Relaxed structures: Al

In pure Al, one Al atom in 36 (site 2 of 2) was replaced by B or Pb. All runs used one cell of 36 atoms, in which the atoms and the lattice relaxed.

B substituting for Al (site 2 of 2) in Al (P63/mmc), 1 in 36, relaxed in PBE (GPAW):
36
Lattice="8.4784 -0.0683 -0.153 -4.2984 7.4692 0.1314 -0.1687 0.0699 9.4405" pbc="T T T"
Al 4.428 2.414 -0.046
Al -1.074 2.415 0.493
Al 1.146 3.892 2.248
Al 2.827 1.595 2.252
Al 5.717 1.569 2.335
Al 4.122 4.053 2.291
Al 2.759 6.492 2.29
Al -0.043 6.589 2.38
Al -2.975 6.723 2.433
Al -1.613 4.352 2.498
B -0.608 2.412 2.797
Al 1.118 2.42 4.492
Al 2.662 0.043 4.622
Al 4.074 2.458 4.648
Al 6.862 2.488 4.64
Al 2.578 4.859 4.603
Al 3.987 7.379 4.606
Al 5.442 4.947 4.681
Al -0.191 5.04 4.797
Al 1.213 7.445 4.76
Al 6.964 0.821 6.943
Al 1.295 0.86 6.972
Al 4.137 0.854 7.007
Al 2.694 3.324 6.977
Al 4.068 5.793 6.996
Al -0.134 3.33 7.064
Al 5.55 3.302 7.058
Al 1.262 5.815 7.078
Al -1.574 5.857 7.14
Al 5.62 0.037 9.33
Al 1.411 2.483 9.32
Al -0.125 5.037 9.416
Al 2.714 4.956 9.367
Al -2.926 5.009 9.508
Al -4.347 7.506 9.51
Al -1.534 7.508 9.489

Pb substituting for Al (site 2 of 2) in Al (P63/mmc), 1 in 36, relaxed in PBE (GPAW):
{"group": "P-6m2", "cell": {"a": 8.641, "c": 9.511}, "sites": [["Al", "1c", "1/3", "2/3", 0], ["Al", "1e", "2/3", "1/3", 0], ["Al", "3k", 0.1122, 0.2244, 0.5], ["Al", "3k", 0.1125, 0.5562, 0.5], ["Al", "3k", 0.4481, 0.2241, 0.5], ["Al", "6l", 0.3437, 0.0016, 0], ["Al", "6n", 0.222, 0.4439, 0.2488], ["Al", "6n", 0.2303, 0.1151, 0.2613], ["Al", "6n", 0.5555, 0.111, 0.2514], ["Pb", "1a", 0, 0, 0]]}
